Relaxed structures: RuGe

In RuGe, every Ru atom was replaced by Mo or Rh. Each began in the structure of RuGe, and the atoms and the lattice relaxed within its symmetry.

RuGe (P213), relaxed in SCAN (VASP):
{"group": "P2_13", "cell": {"a": 4.831}, "sites": [["Ge", "4a", 0.0859, 0.0859, 0.0859], ["Ru", "4a", 0.1235, 0.6235, 0.8765]]}

MoGe (P213), relaxed in PBEsol (VASP):
{"group": "P2_13", "cell": {"a": 4.946}, "sites": [["Ge", "4a", 0.0972, 0.0972, 0.0972], ["Mo", "4a", 0.1127, 0.6127, 0.8873]]}

RhGe (P213), relaxed in SCAN (VASP):
{"group": "P2_13", "cell": {"a": 4.901}, "sites": [["Ge", "4a", 0.0821, 0.0821, 0.0821], ["Rh", "4a", 0.1384, 0.6384, 0.8616]]}

MoGe (P213), held on the lattice of RuGe, relaxed in PBEsol (VASP):
{"group": "P2_13", "cell": {"a": 4.831}, "sites": [["Ge", "4a", 0.0975, 0.0975, 0.0975], ["Mo", "4a", 0.1107, 0.6107, 0.8893]]}
